Mn6ZnSn (P-6m2)

Mn6ZnSn was built from Mn6GaGe (P-6m2) by replacing Ga by Zn, then replacing Ge by Sn.

Our DFT code relaxed the cell in PBEsol, with our DFT code's soft PAW datasets, plane waves to 420 eV, Gaussian smearing of 0.1 eV. That geometry also served for the hybrid HSE06 (our DFT code). A copy was also relaxed with the machine-learned potential PET-OMat-S.

Computing times, on virtual CPUs of a shared Intel Xeon server
Method | k-points | One run
PBEsol (our DFT code) | 9×9×10 | 3.1 min on 1 CPU
r2SCAN (VASP) | 9×9×10 | not given
HSE06 (our DFT code) | 7×7×8 | 2.7 min on 12 CPUs
PET-OMat-S | n/a | under 1 s on 1 CPU
PBEsol+DMFT (w2dynamics) | 12×12×12 | not given
One run is the wall time to compute the 8-atom cell from scratch, at fixed geometry with those k-points, plus any analysis of its bands, orbitals and charges, which differs between methods. DMFT's k-points and times are for primitive cells, which can have fewer atoms, and one run covers its bands and all the iterations of its loop.

The formation energy's elemental references include antiferromagnetic fcc Mn. HSE06 tends to make a metal's bands too wide and its moments too large, so a GGA is often nearer to measurement. The density of states is a broadened average over interpolated bands, and can be 20% or more from the value at the Fermi level itself. Bulk Mn6ZnSn was computed with parallel spins. At its relaxed geometry under PBEsol, the lower of two antiparallel starts ends about 15 meV per magnetic atom lower, so the moment, gap and stability given are not the ground state's.

Property | PBEsol | HSE06 | PET-OMat-S
Formation energy (eV/atom) | 0.185 | n/a | 0.123
Spin moment per atom (μB) | 0.85 | 2.59 | n/a
Volume per atom (Å³) | 12.21 | n/a | 13.21
Bulk modulus (GPa) | n/a | n/a | 97
Density of states at E_F (states/eV per atom) | 1.55 | 0.48 | n/a

It has no band gap in PBEsol, and the states at the Fermi level are mainly Mn d. It has none in HSE06 either. Dynamical mean-field theory (PBEsol+DMFT in w2dynamics; U = 6 eV and J = 0.76 eV on Mn d) describes the paramagnet at 600 K. Such results depend on U and J. The paramagnet is a bad metal, in which d electrons of Mn scatter too strongly to form quasiparticles, so it has no mass enhancement. It has unscreened d moments of up to 1.8 μB.

At 0 K, PET-OMat-S finds no imaginary vibration in a supercell of 64 atoms. In PBEsol it is unstable against its elements.

data_Mn6ZnSn
_symmetry_space_group_name_H-M 'P-6m2'
_symmetry_Int_Tables_number 187
_cell_length_a 5.214
_cell_length_b 5.214
_cell_length_c 4.149
_cell_angle_alpha 90
_cell_angle_beta 90
_cell_angle_gamma 120
loop_
_atom_site_label
_atom_site_fract_x
_atom_site_fract_y
_atom_site_fract_z
Mn1 0.1875 0.3749 0
Mn2 0.0118 0.5059 0.5
Zn1 0.6667 0.3333 0
Sn1 0 0 0.5